Relaxed structures: LiGaO2

Films of LiGaO2 with (110) faces were cut to different thicknesses. Each has the bulk's composition, and bare surfaces. The in-plane lattice was held at the bulk's, and all atoms relaxed.

LiGaO2 (I-42d), relaxed in HSE06:
{"group": "I-42d", "cell": {"a": 4.459, "c": 8.671}, "sites": [["Ga", "4b", 0, 0, 0.5], ["Li", "4a", 0, 0, 0], ["O", "8d", 0.2252, 0.75, 0.625]]}

LiGaO2 (I-42d), relaxed in r2SCAN+D3(BJ)-ATM:
{"group": "I-42d", "cell": {"a": 4.431, "c": 8.646}, "sites": [["Ga", "4b", 0, 0, 0.5], ["Li", "4a", 0, 0, 0], ["O", "8d", 0.2285, 0.75, 0.625]]}

The (110) surface of LiGaO2 (I-42d), 4.7 Å film, relaxed in HSE06:
12
Lattice="5.3608 -0.0089 0 -1.6438 5.1025 0 0 0 16.2935" pbc="T T F"
Li -0.815 2.663 6.526
O 2.891 1.932 6.553
O -0.613 4.529 6.693
Ga 2.605 0.264 6.887
Li 1.84 2.56 8.147
O 2.012 4.46 8.068
Ga -1.625 5.089 8.147
O 0.084 1.817 8.225
Ga 4.26 2.532 9.407
O -0.783 4.295 9.6
O 2.759 1.751 9.74
Li 0.932 5.057 9.768

The (110) surface of LiGaO2 (I-42d), 4.7 Å film, relaxed in PBEsol:
12
Lattice="5.3526 0.0001 0 -1.6327 5.0975 0 0 0 16.2935" pbc="T T F"
Li -0.778 2.652 6.514
O 2.889 1.969 6.564
O -0.595 4.528 6.679
Ga 2.601 0.298 6.917
Li 1.831 2.57 8.147
O 2.015 4.458 8.093
Ga -1.604 5.077 8.147
O 0.09 1.819 8.201
Ga 4.23 2.529 9.376
O -0.773 4.283 9.615
O 2.726 1.746 9.729
Li 0.957 5.029 9.779

The (110) surface of LiGaO2 (I-42d), 4.7 Å film, relaxed in r2SCAN:
12
Lattice="5.3507 -0.009 0 -1.6409 5.0929 0 0 0 16.2935" pbc="T T F"
Li -0.789 2.649 6.508
O 2.882 1.947 6.565
O -0.611 4.521 6.688
Ga 2.599 0.277 6.904
Li 1.83 2.56 8.147
O 2.005 4.451 8.084
Ga -1.618 5.076 8.147
O 0.082 1.817 8.209
Ga 4.239 2.524 9.39
O -0.782 4.286 9.605
O 2.734 1.745 9.729
Li 0.947 5.027 9.785

The (110) surface of LiGaO2 (I-42d), 4.7 Å film, relaxed in r2SCAN+D3(BJ)-ATM:
12
Lattice="5.3384 -0.0169 0 -1.6446 5.0788 0 0 0 16.2935" pbc="T T F"
Li -0.782 2.639 6.511
O 2.873 1.945 6.567
O -0.619 4.508 6.686
Ga 2.595 0.275 6.905
Li 1.822 2.549 8.147
O 1.99 4.434 8.088
Ga -1.62 5.061 8.147
O 0.078 1.814 8.206
Ga 4.223 2.507 9.389
O -0.788 4.276 9.608
O 2.718 1.732 9.727
Li 0.942 5.001 9.782

The (110) surface of LiGaO2 (I-42d), 6.3 Å film, relaxed in HSE06:
16
Lattice="5.3608 -0.0089 0 -1.6438 5.1025 0 0 0 17.8711" pbc="T T F"
O 2.812 1.856 6.49
Li 4.467 2.575 6.624
O -0.658 4.448 6.723
Ga 2.557 0.191 6.855
Li 1.829 2.567 7.948
O 1.976 4.449 8.069
O 0.029 1.794 8.208
Ga 3.714 5.041 8.167
Ga 4.535 2.49 9.704
O -0.793 4.345 9.663
O 2.798 1.898 9.802
Li 2.651 0.016 9.923
Ga 1.735 2.742 11.016
O 0.163 1.896 11.148
Li 5.289 0.024 11.247
O 1.99 4.407 11.381

The (110) surface of LiGaO2 (I-42d), 6.3 Å film, relaxed in PBEsol:
16
Lattice="5.3526 0.0001 0 -1.6327 5.0975 0 0 0 17.8711" pbc="T T F"
O 2.807 1.871 6.486
Li 4.485 2.568 6.607
O -0.661 4.439 6.713
Ga 2.542 0.207 6.873
Li 1.842 2.565 7.973
O 1.967 4.45 8.102
O 0.042 1.798 8.194
Ga 3.715 5.042 8.174
Ga 4.531 2.493 9.697
O -0.775 4.346 9.677
O 2.784 1.901 9.769
Li 2.658 0.017 9.898
Ga 1.726 2.756 10.998
O 0.156 1.89 11.158
Li 5.301 0.019 11.264
O 1.991 4.42 11.385

The (110) surface of LiGaO2 (I-42d), 6.3 Å film, relaxed in r2SCAN:
16
Lattice="5.3507 -0.009 0 -1.6409 5.0929 0 0 0 17.8711" pbc="T T F"
O 2.805 1.86 6.497
Li 4.481 2.559 6.604
O -0.668 4.438 6.722
Ga 2.545 0.196 6.869
Li 1.834 2.559 7.973
O 1.96 4.444 8.096
O 0.034 1.793 8.202
Ga 3.703 5.029 8.175
Ga 4.524 2.483 9.696
O -0.787 4.339 9.669
O 2.78 1.898 9.775
Li 2.655 0.012 9.898
Ga 1.724 2.742 11.002
O 0.153 1.891 11.149
Li 5.301 0.013 11.267
O 1.985 4.406 11.374

The (110) surface of LiGaO2 (I-42d), 6.3 Å film, relaxed in r2SCAN+D3(BJ)-ATM:
16
Lattice="5.3384 -0.0169 0 -1.6446 5.0788 0 0 0 17.8711" pbc="T T F"
O 2.796 1.855 6.5
Li 4.474 2.541 6.608
O -0.678 4.423 6.721
Ga 2.538 0.191 6.872
Li 1.829 2.546 7.98
O 1.943 4.426 8.104
O 0.034 1.789 8.202
Ga 3.687 5.005 8.177
Ga 4.509 2.466 9.695
O -0.789 4.329 9.669
O 2.765 1.887 9.767
Li 2.651 0.007 9.891
Ga 1.716 2.731 10.999
O 0.144 1.884 11.15
Li 5.296 0.002 11.263
O 1.974 4.395 11.371

The (110) surface of LiGaO2 (I-42d), 7.9 Å film, relaxed in HSE06:
20
Lattice="5.3608 -0.0089 0 -1.6438 5.1025 0 0 0 19.4488" pbc="T T F"
O 2.846 1.928 6.495
Li -0.85 2.64 6.646
O -0.63 4.509 6.722
Ga 2.582 0.26 6.827
Li 1.885 2.611 8.029
O 1.996 4.517 8.057
O 0.065 1.842 8.231
Ga -1.618 5.101 8.172
Ga -0.795 2.532 9.724
O -0.793 4.385 9.675
Li 1.06 5.081 9.724
O 2.802 1.955 9.774
O 0.124 1.922 11.217
Ga 1.868 2.523 11.276
O 1.882 4.361 11.392
Li 3.663 5.049 11.42
Ga 2.398 0.008 12.622
O 2.733 1.762 12.726
Li 4.446 2.542 12.803
O -0.754 4.35 12.954

The (110) surface of LiGaO2 (I-42d), 7.9 Å film, relaxed in PBEsol:
20
Lattice="5.3526 0.0001 0 -1.6327 5.0975 0 0 0 19.4488" pbc="T T F"
O 2.84 1.947 6.488
Li -0.827 2.627 6.631
O -0.629 4.502 6.709
Ga 2.571 0.277 6.839
Li 1.891 2.611 8.04
O 1.995 4.511 8.07
O 0.077 1.848 8.222
Ga -1.607 5.094 8.174
Ga -0.788 2.528 9.724
O -0.781 4.388 9.69
Li 1.067 5.081 9.724
O 2.795 1.954 9.759
O 0.124 1.912 11.227
Ga 1.871 2.525 11.275
O 1.892 4.371 11.378
Li 3.67 5.049 11.409
Ga 2.38 0.016 12.61
O 2.734 1.775 12.74
Li 4.459 2.535 12.818
O -0.76 4.347 12.961

The (110) surface of LiGaO2 (I-42d), 7.9 Å film, relaxed in r2SCAN:
20
Lattice="5.3507 -0.009 0 -1.6409 5.0929 0 0 0 19.4488" pbc="T T F"
O 2.84 1.936 6.5
Li -0.827 2.628 6.63
O -0.634 4.501 6.722
Ga 2.575 0.266 6.838
Li 1.885 2.606 8.042
O 1.987 4.507 8.071
O 0.07 1.844 8.23
Ga -1.616 5.091 8.178
Ga -0.794 2.527 9.724
O -0.791 4.382 9.685
Li 1.056 5.072 9.724
O 2.792 1.95 9.764
O 0.12 1.913 11.219
Ga 1.865 2.518 11.271
O 1.878 4.358 11.378
Li 3.658 5.036 11.407
Ga 2.387 0.008 12.611
O 2.725 1.764 12.727
Li 4.451 2.519 12.819
O -0.763 4.34 12.948

The (110) surface of LiGaO2 (I-42d), 7.9 Å film, relaxed in r2SCAN+D3(BJ)-ATM:
20
Lattice="5.3384 -0.0169 0 -1.6446 5.0788 0 0 0 19.4488" pbc="T T F"
O 2.832 1.932 6.507
Li -0.821 2.619 6.636
O -0.644 4.488 6.725
Ga 2.57 0.264 6.844
Li 1.879 2.594 8.049
O 1.972 4.489 8.079
O 0.07 1.842 8.231
Ga -1.619 5.076 8.183
Ga -0.795 2.52 9.724
O -0.794 4.372 9.69
Li 1.046 5.055 9.724
O 2.779 1.937 9.759
O 0.115 1.902 11.217
Ga 1.857 2.508 11.266
O 1.867 4.345 11.369
Li 3.643 5.012 11.399
Ga 2.38 0.003 12.605
O 2.715 1.758 12.724
Li 4.441 2.497 12.813
O -0.774 4.324 12.942

The (110) surface of LiGaO2 (I-42d), 9.5 Å film, relaxed in HSE06:
24
Lattice="5.3608 -0.0089 0 -1.6438 5.1025 0 0 0 21.0264" pbc="T T F"
O 2.816 1.894 6.508
Li 4.481 2.597 6.645
O -0.667 4.476 6.706
Ga 2.546 0.225 6.832
Li 1.859 2.575 8.045
O 1.959 4.481 8.058
O 0.038 1.807 8.233
Ga 3.702 5.058 8.151
Ga 4.546 2.492 9.729
O -0.824 4.354 9.651
O 2.786 1.922 9.795
Li 1.024 5.053 9.767
O 0.105 1.926 11.231
Ga 1.866 2.497 11.298
Li 3.705 5.048 11.259
O 1.857 4.35 11.375
O 2.719 1.803 12.793
Ga 1.022 5.062 12.876
Li -0.821 2.58 12.981
O -0.722 4.485 12.968
Ga 5.226 0.22 14.195
O 2.014 4.472 14.321
Li 1.801 2.601 14.381
O 0.136 1.898 14.519

The (110) surface of LiGaO2 (I-42d), 9.5 Å film, relaxed in PBEsol:
24
Lattice="5.3526 0.0001 0 -1.6327 5.0975 0 0 0 21.0264" pbc="T T F"
O 2.811 1.913 6.505
Li 4.498 2.593 6.63
O -0.667 4.47 6.688
Ga 2.533 0.242 6.844
Li 1.865 2.575 8.059
O 1.956 4.475 8.074
Ga 3.705 5.058 8.15
O 0.049 1.811 8.222
Ga 4.543 2.496 9.726
O -0.808 4.355 9.659
O 2.777 1.919 9.784
Li 1.031 5.05 9.765
O 0.1 1.919 11.243
Ga 1.867 2.496 11.3
Li 3.708 5.05 11.262
O 1.868 4.355 11.367
O 2.726 1.811 12.804
Ga 1.028 5.058 12.877
Li -0.811 2.574 12.967
O -0.721 4.475 12.953
Ga 5.21 0.242 14.183
O 2.01 4.47 14.338
Li 1.822 2.593 14.397
O 0.135 1.913 14.522

The (110) surface of LiGaO2 (I-42d), 9.5 Å film, relaxed in r2SCAN:
24
Lattice="5.3507 -0.009 0 -1.6409 5.0929 0 0 0 21.0264" pbc="T T F"
O 2.809 1.901 6.518
Li 4.494 2.583 6.63
O -0.672 4.468 6.704
Ga 2.537 0.23 6.845
Li 1.858 2.568 8.063
O 1.948 4.47 8.075
O 0.042 1.806 8.233
Ga 3.694 5.045 8.156
Ga 4.535 2.486 9.728
O -0.819 4.348 9.658
O 2.773 1.915 9.789
Li 1.021 5.042 9.767
O 0.098 1.92 11.237
Ga 1.86 2.49 11.298
Li 3.696 5.037 11.26
O 1.857 4.344 11.368
O 2.717 1.802 12.794
Ga 1.019 5.05 12.87
Li -0.817 2.572 12.964
O -0.727 4.475 12.951
Ga 5.213 0.226 14.181
O 2.003 4.464 14.322
Li 1.819 2.587 14.396
O 0.134 1.905 14.508

The (110) surface of LiGaO2 (I-42d), 9.5 Å film, relaxed in r2SCAN+D3(BJ)-ATM:
24
Lattice="5.3384 -0.0169 0 -1.6446 5.0788 0 0 0 21.0264" pbc="T T F"
O 2.801 1.897 6.528
Li 4.488 2.566 6.64
O -0.682 4.454 6.709
Ga 2.532 0.227 6.854
Li 1.851 2.556 8.074
O 1.932 4.451 8.088
O 0.042 1.803 8.238
Ga 3.678 5.022 8.164
Ga 4.521 2.47 9.732
O -0.822 4.338 9.665
O 2.76 1.901 9.787
Li 1.01 5.023 9.769
O 0.091 1.91 11.24
Ga 1.852 2.478 11.295
Li 3.68 5.015 11.257
O 1.848 4.329 11.362
O 2.711 1.794 12.788
O -0.737 4.46 12.939
Ga 1.008 5.03 12.863
Li -0.818 2.564 12.953
Ga 5.201 0.218 14.172
O 1.987 4.446 14.317
Li 1.818 2.574 14.387
O 0.132 1.905 14.498
